Relaxed structures: Zn4SSe3

Biaxial strain was applied to Zn4SSe3 in the (001) plane. Positive strain is tensile. Indices refer to the conventional cell of the ordered crystal (Cm). On the cubic axes of the simpler crystal in which S and Se aren't told apart, (001) is of the type {311}. The atoms and the rest of the lattice relaxed, so that the only stress is the imposed one.

Zn4SSe3 (Cm), -0.5% biaxial strain in the (001) plane, relaxed in r2SCAN:
{"group": "Cm", "cell": {"a": 13.058, "b": 3.937, "c": 6.88, "beta": 99.73}, "sites": [["S", "2a", 0.1884, 0.5, 0.5632], ["Se", "2a", 0.1876, 0, 0.0616], ["Se", "2a", 0.436, 0, 0.8082], ["Se", "2a", 0.4386, 0.5, 0.3161], ["Zn", "2a", 0.0071, 0.5, 0.5022], ["Zn", "2a", 0.2461, 0, 0.7389], ["Zn", "2a", 0.2481, 0.5, 0.2597], ["Zn", "2a", 0.4981, 0.5, 0.0001]]}

Zn4SSe3 (Cm), -0.5% biaxial strain in the (001) plane, relaxed in PBEsol:
{"group": "Cm", "cell": {"a": 12.983, "b": 3.914, "c": 6.842, "beta": 99.73}, "sites": [["S", "2a", 0.1885, 0.5, 0.5633], ["Se", "2a", 0.1877, 0, 0.0615], ["Se", "2a", 0.4359, 0, 0.808], ["Se", "2a", 0.4385, 0.5, 0.3162], ["Zn", "2a", 0.0074, 0.5, 0.5022], ["Zn", "2a", 0.2459, 0, 0.7386], ["Zn", "2a", 0.248, 0.5, 0.26], ["Zn", "2a", 0.4981, 0.5, 0.0002]]}

Zn4SSe3 (Cm), -1% biaxial strain in the (001) plane, relaxed in r2SCAN:
{"group": "Cm", "cell": {"a": 12.993, "b": 3.918, "c": 6.908, "beta": 99.41}, "sites": [["S", "2a", 0.1886, 0.5, 0.563], ["Se", "2a", 0.1878, 0, 0.0614], ["Se", "2a", 0.4361, 0, 0.8081], ["Se", "2a", 0.4387, 0.5, 0.3159], ["Zn", "2a", 0.007, 0.5, 0.5024], ["Zn", "2a", 0.2459, 0, 0.739], ["Zn", "2a", 0.2479, 0.5, 0.2598], ["Zn", "2a", 0.498, 0.5, 0.0004]]}

Zn4SSe3 (Cm), -1% biaxial strain in the (001) plane, relaxed in PBEsol:
{"group": "Cm", "cell": {"a": 12.918, "b": 3.895, "c": 6.869, "beta": 99.41}, "sites": [["S", "2a", 0.1887, 0.5, 0.5631], ["Se", "2a", 0.1879, 0, 0.0613], ["Se", "2a", 0.4361, 0, 0.8079], ["Se", "2a", 0.4386, 0.5, 0.316], ["Zn", "2a", 0.0072, 0.5, 0.5024], ["Zn", "2a", 0.2458, 0, 0.7387], ["Zn", "2a", 0.2478, 0.5, 0.2601], ["Zn", "2a", 0.498, 0.5, 0.0005]]}

Zn4SSe3 (Cm), -1.5% biaxial strain in the (001) plane, relaxed in r2SCAN:
{"group": "Cm", "cell": {"a": 12.927, "b": 3.898, "c": 6.935, "beta": 99.11}, "sites": [["S", "2a", 0.1887, 0.5, 0.5628], ["Se", "2a", 0.1881, 0, 0.0612], ["Se", "2a", 0.4363, 0, 0.808], ["Se", "2a", 0.4388, 0.5, 0.3157], ["Zn", "2a", 0.0068, 0.5, 0.5026], ["Zn", "2a", 0.2458, 0, 0.7391], ["Zn", "2a", 0.2477, 0.5, 0.2599], ["Zn", "2a", 0.4979, 0.5, 0.0007]]}

Zn4SSe3 (Cm), -1.5% biaxial strain in the (001) plane, relaxed in PBEsol:
{"group": "Cm", "cell": {"a": 12.852, "b": 3.875, "c": 6.898, "beta": 99.1}, "sites": [["S", "2a", 0.1888, 0.5, 0.5629], ["Se", "2a", 0.1882, 0, 0.061], ["Se", "2a", 0.4363, 0, 0.8078], ["Se", "2a", 0.4387, 0.5, 0.3157], ["Zn", "2a", 0.007, 0.5, 0.5026], ["Zn", "2a", 0.2456, 0, 0.7388], ["Zn", "2a", 0.2476, 0.5, 0.2603], ["Zn", "2a", 0.4978, 0.5, 0.0008]]}

Zn4SSe3 (Cm), -1.5% biaxial strain in the (001) plane, other dimensions held, relaxed in r2SCAN:
{"group": "Cm", "cell": {"a": 12.927, "b": 3.898, "c": 6.851, "beta": 99.9}, "sites": [["S", "2a", 0.1887, 0.5, 0.563], ["Se", "2a", 0.1879, 0, 0.0612], ["Se", "2a", 0.4361, 0, 0.8077], ["Se", "2a", 0.4386, 0.5, 0.3157], ["Zn", "2a", 0.0071, 0.5, 0.5026], ["Zn", "2a", 0.2458, 0, 0.7392], ["Zn", "2a", 0.2479, 0.5, 0.2602], ["Zn", "2a", 0.498, 0.5, 0.0005]]}

Zn4SSe3 (Cm), -1.5% biaxial strain in the (001) plane, other dimensions held, relaxed in PBEsol:
{"group": "Cm", "cell": {"a": 12.852, "b": 3.875, "c": 6.811, "beta": 99.9}, "sites": [["S", "2a", 0.1888, 0.5, 0.5631], ["Se", "2a", 0.1879, 0, 0.061], ["Se", "2a", 0.436, 0, 0.8075], ["Se", "2a", 0.4385, 0.5, 0.3158], ["Zn", "2a", 0.0073, 0.5, 0.5026], ["Zn", "2a", 0.2457, 0, 0.7389], ["Zn", "2a", 0.2478, 0.5, 0.2605], ["Zn", "2a", 0.4979, 0.5, 0.0006]]}
